Relaxed structures: Cs4Fe2O5

In Cs4Fe2O5, one Fe atom in 8 was replaced by Mg, Zn or Ge. All runs used one cell of 44 atoms, in which the atoms and the lattice relaxed.

Cs4Fe2O5 (C2/c), spin-polarized, not the ground state, relaxed in r2SCAN:
{"group": "C2/c", "cell": {"a": 7.44, "b": 18.198, "c": 7.707, "beta": 106.62}, "sites": [["Cs", "4e", 0, 0.0177, 0.75], ["Cs", "4e", 0, 0.4648, 0.75], ["Cs", "8f", 0.1551, 0.3206, 0.1156], ["Fe", "8f", 0.1502, 0.1574, 0.4026], ["O", "4d", 0.25, 0.25, 0.5], ["O", "8f", 0.1202, 0.151, 0.1439], ["O", "8f", 0.2221, 0.4191, 0.4673]]}

Cs4Fe2O5 (C2/c), spin-polarized, not the ground state, relaxed in PBEsol:
{"group": "C2/c", "cell": {"a": 7.341, "b": 17.989, "c": 7.612, "beta": 106.4}, "sites": [["Cs", "4e", 0, 0.0176, 0.75], ["Cs", "4e", 0, 0.4632, 0.75], ["Cs", "8f", 0.1546, 0.3198, 0.1168], ["Fe", "8f", 0.1507, 0.1563, 0.4035], ["O", "4d", 0.25, 0.25, 0.5], ["O", "8f", 0.1226, 0.1493, 0.1427], ["O", "8f", 0.2203, 0.4203, 0.4643]]}

Mg substituting for Fe in Cs4Fe2O5 (C2/c), 1 in 8, spin-polarized, not the ground state, relaxed in r2SCAN:
44
Lattice="-5.2374 0.007 -7.4014 -3.7207 9.0862 -0.0158 9.6451 0.0068 -7.3724" pbc="T T T"
Fe 3.066 2.914 -14.037
Cs 0.156 8.781 -12.845
O 2.703 2.974 -12.266
Cs 2.439 5.885 -11.879
Mg 4.674 2.862 -11.814
O -2.439 7.636 -11.311
O -2.279 4.551 -11.078
O 5.278 1.361 -10.81
Fe -1.764 6.241 -10.358
Cs 0.488 3.286 -10.251
O 0.146 6.36 -10.024
Cs 2.767 0.321 -9.196
Cs -4.691 8.448 -9.248
Cs 2.757 8.51 -9.226
O 5.335 6.342 -8.486
O -2.095 6.337 -8.443
Cs 4.985 3.253 -8.328
Cs -2.409 3.251 -8.247
Fe -0.179 6.235 -8.112
O 7.734 1.655 -7.726
O 0.194 1.485 -7.638
O 0.362 4.551 -7.406
O 7.585 4.476 -7.306
O -6.984 7.521 -7.089
O 0.486 7.626 -7.148
Fe 0.879 2.866 -6.677
Cs -4.352 5.838 -6.557
O -4.811 2.598 -6.469
Cs 3.133 5.83 -6.532
O 2.789 2.742 -6.325
Cs -2.083 8.774 -5.554
Cs -2.076 0.61 -5.512
Cs 5.341 0.653 -5.538
O 0.534 2.75 -4.768
Cs 0.205 5.834 -4.56
Fe 2.439 2.864 -4.416
O -4.504 7.644 -3.983
O -4.348 4.585 -3.796
O 3.118 1.472 -3.459
Fe -3.891 6.214 -3.029
Cs -1.711 3.26 -2.873
O -1.982 6.305 -2.554
Cs 0.56 0.316 -1.802
Fe -2.443 6.184 -0.693

Mg substituting for Fe in Cs4Fe2O5 (C2/c), 1 in 8, spin-polarized, not the ground state, relaxed in PBEsol:
44
Lattice="-5.1924 0.0151 -7.3329 -3.6792 8.9808 -0.0324 9.5049 0.007 -7.2636" pbc="T T T"
Fe 2.987 2.873 -13.892
Cs 0.112 8.669 -12.685
O 2.607 2.93 -12.123
Cs 2.376 5.803 -11.753
Mg 4.578 2.815 -11.676
O -2.445 7.581 -11.215
O -2.275 4.51 -10.97
O 5.179 1.319 -10.656
Fe -1.771 6.197 -10.258
Cs 0.441 3.269 -10.129
O 0.135 6.327 -9.925
Cs -4.666 8.336 -9.17
Cs 2.704 0.323 -9.063
Cs 2.686 8.394 -9.123
O 5.234 6.297 -8.367
O -2.113 6.298 -8.349
Cs -2.401 3.236 -8.172
Cs 4.913 3.224 -8.228
Fe -0.201 6.185 -8.018
O 7.602 1.624 -7.662
O 0.153 1.45 -7.569
O 0.335 4.502 -7.327
O 7.448 4.428 -7.203
O -6.897 7.441 -7.011
O 0.461 7.56 -7.044
Fe 0.845 2.817 -6.609
Cs 3.067 5.745 -6.457
Cs -4.319 5.78 -6.492
O -4.75 2.536 -6.436
O 2.752 2.678 -6.264
Cs -2.064 0.627 -5.455
Cs 5.269 0.676 -5.462
Cs -2.074 8.683 -5.489
O 0.497 2.693 -4.705
Cs 0.202 5.757 -4.521
Fe 2.398 2.816 -4.359
O -4.467 7.582 -3.972
O -4.304 4.541 -3.772
O 3.077 1.439 -3.396
Fe -3.856 6.164 -3.017
Cs -1.703 3.246 -2.849
O -1.947 6.255 -2.544
Cs 0.537 0.316 -1.757
Fe -2.41 6.123 -0.691

Zn substituting for Fe in Cs4Fe2O5 (C2/c), 1 in 8, spin-polarized, not the ground state, relaxed in r2SCAN:
44
Lattice="-5.2146 0.0002 -7.3961 -3.705 9.0695 -0.0071 9.6411 0.0146 -7.3938" pbc="T T T"
Fe 3.095 2.902 -14.058
Cs 0.183 8.798 -12.838
O 2.704 2.935 -12.287
Cs 2.459 5.852 -11.901
Zn 4.707 2.843 -11.787
O -2.407 7.628 -11.306
O -2.244 4.542 -11.073
O 5.312 1.36 -10.819
Fe -1.73 6.232 -10.354
Cs 0.522 3.276 -10.25
O 0.18 6.354 -10.022
Cs 2.771 0.323 -9.194
Cs -4.656 8.418 -9.233
Cs 2.789 8.475 -9.234
O 5.333 6.339 -8.508
Cs 4.976 3.264 -8.364
O -2.064 6.331 -8.44
Cs -2.374 3.246 -8.252
Fe -0.148 6.228 -8.111
O 7.731 1.662 -7.761
O 0.22 1.479 -7.642
O 0.391 4.545 -7.405
O 7.585 4.475 -7.324
O -6.957 7.502 -7.085
O 0.518 7.62 -7.15
Fe 0.902 2.86 -6.678
O -4.78 2.565 -6.495
Cs -4.329 5.791 -6.546
Cs 3.157 5.827 -6.519
O 2.811 2.737 -6.322
Cs 5.34 0.675 -5.554
Cs -2.079 0.623 -5.531
Cs -2.07 8.752 -5.539
O 0.548 2.746 -4.771
Cs 0.22 5.825 -4.559
Fe 2.451 2.86 -4.414
O -4.499 7.644 -3.976
O -4.356 4.593 -3.81
O 3.126 1.47 -3.455
Fe -3.886 6.216 -3.027
Cs -1.724 3.251 -2.893
O -1.98 6.291 -2.557
Cs 0.563 0.332 -1.797
Fe -2.437 6.171 -0.692

Zn substituting for Fe in Cs4Fe2O5 (C2/c), 1 in 8, spin-polarized, not the ground state, relaxed in PBEsol:
44
Lattice="-5.164 0.0066 -7.3269 -3.6614 8.9602 -0.0203 9.5014 0.0146 -7.292" pbc="T T T"
Fe 3.028 2.856 -13.911
Cs 0.144 8.686 -12.671
O 2.621 2.884 -12.142
Cs 2.405 5.769 -11.78
Zn 4.619 2.797 -11.657
O -2.408 7.57 -11.211
O -2.234 4.499 -10.97
O 5.221 1.33 -10.668
Fe -1.731 6.187 -10.259
Cs 0.482 3.259 -10.131
O 0.174 6.32 -9.926
Cs -4.626 8.298 -9.156
Cs 2.707 0.326 -9.06
Cs 2.721 8.36 -9.137
O -2.077 6.289 -8.35
O 5.234 6.285 -8.396
Cs 4.906 3.233 -8.271
Cs -2.362 3.227 -8.181
Fe -0.166 6.175 -8.02
O 7.605 1.628 -7.699
O 0.182 1.44 -7.576
O 0.368 4.492 -7.331
O 7.455 4.422 -7.224
O -6.865 7.414 -7.002
O 0.496 7.55 -7.048
Fe 0.87 2.808 -6.614
Cs -4.291 5.727 -6.483
O -4.707 2.501 -6.446
Cs 3.093 5.742 -6.448
O 2.775 2.669 -6.264
Cs -2.067 0.639 -5.477
Cs 5.266 0.699 -5.484
Cs -2.059 8.655 -5.466
O 0.511 2.688 -4.712
Cs 0.219 5.743 -4.524
Fe 2.412 2.811 -4.362
O -4.461 7.578 -3.961
O -4.307 4.546 -3.791
O 3.083 1.437 -3.393
Fe -3.847 6.16 -3.015
Cs -1.713 3.231 -2.868
O -1.942 6.235 -2.544
Cs 0.542 0.326 -1.746
Fe -2.404 6.103 -0.688

Ge substituting for Fe in Cs4Fe2O5 (C2/c), 1 in 8, spin-polarized, not the ground state, relaxed in r2SCAN:
44
Lattice="-5.242 0.0242 -7.4118 -3.7542 9.0902 -0.0155 9.6489 -0.0272 -7.3795" pbc="T T T"
Fe 3.04 2.871 -14.138
Cs 0.101 8.769 -13.019
O 2.89 2.766 -11.968
Cs 2.358 5.83 -11.979
Ge 4.652 2.863 -11.776
O -2.43 7.632 -11.366
O 5.13 4.445 -11.077
O 5.334 1.58 -10.808
Fe -1.777 6.238 -10.398
Cs 0.457 3.269 -10.246
O 0.134 6.342 -10.048
Cs -4.742 8.466 -9.297
Cs 2.712 8.453 -9.269
Cs 2.735 0.341 -9.248
O 5.3 6.293 -8.484
O -2.127 6.355 -8.486
Cs -2.47 3.269 -8.257
Cs 5.048 3.243 -8.168
Fe -0.219 6.229 -8.14
O 0.185 1.46 -7.65
O 7.689 1.371 -7.615
O 0.302 4.54 -7.416
O -7.122 4.621 -7.399
O 0.45 7.622 -7.18
O -7.024 7.688 -7.223
Fe 0.843 2.858 -6.69
Cs 3.062 5.819 -6.565
Cs -4.386 5.861 -6.591
O 2.752 2.739 -6.347
O -4.541 2.818 -6.112
Cs -2.04 0.653 -5.559
Cs -2.084 8.757 -5.597
Cs 5.397 0.613 -5.539
O 0.498 2.734 -4.781
Cs 0.166 5.816 -4.578
Fe 2.41 2.849 -4.434
O -4.678 7.551 -3.992
O 2.93 4.532 -3.706
O 3.075 1.452 -3.477
Fe -3.992 6.196 -3
Cs -1.677 3.261 -2.798
O -2.092 6.313 -2.672
Cs 0.536 0.3 -1.911
Fe -2.427 6.241 -0.745

Ge substituting for Fe in Cs4Fe2O5 (C2/c), 1 in 8, spin-polarized, not the ground state, relaxed in PBEsol:
44
Lattice="-5.1833 0.0204 -7.3113 -3.7017 8.9847 -0.0184 9.525 -0.0198 -7.2682" pbc="T T T"
O 2.509 4.509 -14.55
Fe 3.014 2.829 -13.892
Cs 0.081 8.61 -12.829
O 2.799 2.711 -11.85
Cs 2.337 5.791 -11.805
Ge 4.581 2.816 -11.621
O -2.41 7.577 -11.235
O 5.047 4.4 -10.94
O 5.258 1.522 -10.663
Fe -1.757 6.192 -10.262
Cs 0.433 3.267 -10.092
O 0.158 6.315 -9.927
Cs -4.681 8.334 -9.176
Cs 2.676 0.323 -9.091
Cs 2.681 8.326 -9.126
O -2.117 6.326 -8.351
O 5.205 6.22 -8.333
Cs -2.41 3.272 -8.154
Cs 4.982 3.233 -8.049
Fe -0.206 6.186 -8.019
O 0.165 1.419 -7.563
O 7.596 1.382 -7.493
O 0.298 4.489 -7.318
O -6.934 7.607 -7.094
O 0.47 7.573 -7.062
Fe 0.829 2.806 -6.601
Cs 3.005 5.721 -6.46
Cs -4.33 5.826 -6.502
O 2.741 2.672 -6.267
O -4.528 2.759 -6.102
Cs -1.998 0.661 -5.497
Cs -2.051 8.663 -5.518
Cs 5.297 0.633 -5.441
O 0.468 2.674 -4.692
Cs 0.176 5.734 -4.519
Fe 2.382 2.8 -4.356
O -4.632 7.496 -3.944
O 2.902 4.482 -3.643
O 3.045 1.412 -3.394
Fe -3.944 6.142 -2.96
Cs -1.658 3.248 -2.764
O -2.039 6.236 -2.649
Cs 0.556 0.284 -1.892
Fe -2.392 6.175 -0.725
